Relaxed structures: YAsO4

Films of YAsO4 with (001) faces were cut to different thicknesses. Each has the bulk's composition, and bare surfaces. Indices refer to the conventional cell of the ordered crystal (I41/a). The in-plane lattice was held at the bulk's, and all atoms relaxed.

YAsO4 (I41/a), relaxed in r2SCAN (VASP):
{"group": "I4_1/a", "origin": 2, "cell": {"a": 5.005, "c": 11.212}, "sites": [["As", "4b", 0, 0.25, 0.625], ["O", "16f", 0.1475, 0.001, 0.2959], ["Y", "4a", 0, 0.25, 0.125]]}

YAsO4 (I41/a), relaxed in PBEsol (VASP):
{"group": "I4_1/a", "origin": 2, "cell": {"a": 4.996, "c": 11.139}, "sites": [["As", "4b", 0, 0.25, 0.625], ["O", "16f", 0.1512, 0.0023, 0.2947], ["Y", "4a", 0, 0.25, 0.125]]}

The (001) surface of YAsO4 (I41/a), 5.6 Å film, relaxed in r2SCAN (VASP):
12
Lattice="5.0045 0 0 0 5.0045 0 0 0 17.5744" pbc="T T F"
O 3.392 1.183 6.493
O 1.613 3.822 6.493
As 2.502 0 7.313
Y 0 2.502 7.471
O 1.265 0.812 8.215
O 3.74 4.192 8.215
O 3.74 1.69 9.359
O 1.265 3.315 9.359
Y 0 0 10.103
As 2.502 2.502 10.261
O 1.613 1.319 11.081
O 3.392 3.685 11.081

The (001) surface of YAsO4 (I41/a), 5.6 Å film, relaxed in PBEsol (VASP):
12
Lattice="4.9956 0 0 0 4.9956 0 0 0 17.5744" pbc="T T F"
O 3.397 1.188 6.496
O 1.598 3.808 6.496
As 2.498 0 7.324
Y 0 2.498 7.48
O 1.251 0.824 8.234
O 3.744 4.171 8.234
O 3.744 1.674 9.34
O 1.251 3.322 9.34
Y 0 0 10.094
As 2.498 2.498 10.25
O 1.598 1.31 11.078
O 3.397 3.685 11.078

The (001) surface of YAsO4 (I41/a), 8.4 Å film, relaxed in r2SCAN (VASP):
18
Lattice="5.0045 0 0 0 5.0045 0 0 0 20.3591" pbc="T T F"
O 3.392 1.178 6.479
O 1.613 3.827 6.479
As 2.502 0 7.308
Y 0 2.502 7.444
O 1.275 0.807 8.226
O 3.73 4.198 8.226
O 3.769 1.747 9.319
O 1.235 3.257 9.319
Y 0 0 10.18
As 2.502 2.502 10.18
O 1.747 1.235 11.04
O 3.257 3.769 11.04
O 4.198 1.275 12.133
O 0.807 3.73 12.133
Y 2.502 0 12.915
As 0 2.502 13.051
O 1.178 1.613 13.88
O 3.827 3.392 13.88

The (001) surface of YAsO4 (I41/a), 8.4 Å film, relaxed in PBEsol (VASP):
18
Lattice="4.9956 0 0 0 4.9956 0 0 0 20.3591" pbc="T T F"
O 3.399 1.181 6.491
O 1.596 3.815 6.491
As 2.498 0 7.329
Y 0 2.498 7.463
O 1.263 0.821 8.254
O 3.733 4.174 8.254
O 3.771 1.728 9.312
O 1.225 3.268 9.312
Y 0 0 10.18
As 2.498 2.498 10.18
O 1.728 1.225 11.047
O 3.268 3.771 11.047
O 4.174 1.263 12.105
O 0.821 3.733 12.105
Y 2.498 0 12.896
As 0 2.498 13.03
O 1.181 1.596 13.868
O 3.815 3.399 13.868

The (001) surface of YAsO4 (I41/a), 11.1 Å film, relaxed in r2SCAN (VASP):
24
Lattice="5.0045 0 0 0 5.0045 0 0 0 23.1439" pbc="T T F"
O 3.392 1.177 6.468
O 1.613 3.827 6.468
As 2.502 0 7.299
Y 0 2.502 7.434
O 1.275 0.806 8.218
O 3.729 4.199 8.218
O 3.769 1.751 9.305
O 1.236 3.254 9.305
Y 0 0 10.162
As 2.502 2.502 10.171
O 1.76 1.243 11.051
O 3.244 3.761 11.051
O 4.263 1.243 12.093
O 0.742 3.761 12.093
Y 2.502 0 12.982
As 0 2.502 12.973
O 1.266 1.751 13.839
O 3.738 3.254 13.839
O 3.778 0.806 14.926
O 1.227 4.199 14.926
Y 2.502 2.502 15.709
As 0 0 15.845
O 0.89 1.177 16.676
O 4.115 3.827 16.676

The (001) surface of YAsO4 (I41/a), 11.1 Å film, relaxed in PBEsol (VASP):
24
Lattice="4.9956 0 0 0 4.9956 0 0 0 23.1439" pbc="T T F"
O 3.4 1.18 6.488
O 1.596 3.816 6.488
As 2.498 0 7.327
Y 0 2.498 7.46
O 1.264 0.821 8.254
O 3.731 4.175 8.254
O 3.77 1.73 9.306
O 1.226 3.265 9.306
Y 0 0 10.17
As 2.498 2.498 10.179
O 1.74 1.234 11.066
O 3.255 3.761 11.066
O 4.238 1.234 12.078
O 0.758 3.761 12.078
Y 2.498 0 12.974
As 0 2.498 12.965
O 1.272 1.73 13.838
O 3.724 3.265 13.838
O 3.762 0.821 14.89
O 1.234 4.175 14.89
Y 2.498 2.498 15.683
As 0 0 15.817
O 0.902 1.18 16.656
O 4.093 3.816 16.656
